Relaxed structures: Ge3Sb2Se3Te3

In Ge3Sb2Se3Te3, a fraction x of the Se atoms was replaced by S. Every composition used one cell of 11 atoms with 3 of these sites, and the atoms and the lattice relaxed.

Ge3Sb2Se2STe3 (Cm), unstable to distortion according to a learned potential, relaxed in PBEsol (GPAW):
{"group": "Cm", "cell": {"a": 12.882, "b": 5.832, "c": 8.292, "beta": 110.3}, "sites": [["Ge", "2a", 0.0044, 0, 0.4957], ["Ge", "2a", 0.1596, 0.5, 0.3383], ["Ge", "2a", 0.3288, 0, 0.6615], ["S", "2a", 0.4968, 0, 0.5074], ["Sb", "2a", 0.1557, 0.5, 0.7978], ["Sb", "2a", 0.3478, 0, 0.1372], ["Se", "2a", 0.0067, 0.5, 0.0192], ["Se", "2a", 0.1743, 0, 0.8252], ["Te", "2a", 0.1596, 0, 0.3407], ["Te", "2a", 0.3246, 0.5, 0.1856], ["Te", "2a", 0.3416, 0.5, 0.6915]]}

Ge3Sb2SeS2Te3 (Cm), unstable to distortion according to a learned potential, relaxed in PBEsol (GPAW):
{"group": "Cm", "cell": {"a": 12.711, "b": 5.833, "c": 8.328, "beta": 110.5}, "sites": [["Ge", "2a", 0.0036, 0, 0.495], ["Ge", "2a", 0.1537, 0.5, 0.3279], ["Ge", "2a", 0.33, 0, 0.6593], ["S", "2a", 0.0085, 0.5, 0.0358], ["S", "2a", 0.4948, 0, 0.5031], ["Sb", "2a", 0.1552, 0.5, 0.7968], ["Sb", "2a", 0.3511, 0, 0.1353], ["Se", "2a", 0.1733, 0, 0.8246], ["Te", "2a", 0.1613, 0, 0.3422], ["Te", "2a", 0.3246, 0.5, 0.1826], ["Te", "2a", 0.3439, 0.5, 0.6975]]}

Ge3Sb2S3Te3 (Cm), unstable to distortion according to a learned potential, relaxed in PBEsol (GPAW):
{"group": "Cm", "cell": {"a": 12.752, "b": 5.786, "c": 8.297, "beta": 111.43}, "sites": [["Ge", "2a", 0.0063, 0, 0.4998], ["Ge", "2a", 0.1514, 0.5, 0.3312], ["Ge", "2a", 0.3268, 0, 0.664], ["S", "2a", 0.005, 0.5, 0.0329], ["S", "2a", 0.1824, 0, 0.817], ["S", "2a", 0.4967, 0, 0.5014], ["Sb", "2a", 0.158, 0.5, 0.7985], ["Sb", "2a", 0.347, 0, 0.1277], ["Te", "2a", 0.1586, 0, 0.3397], ["Te", "2a", 0.3222, 0.5, 0.1865], ["Te", "2a", 0.3456, 0.5, 0.7013]]}
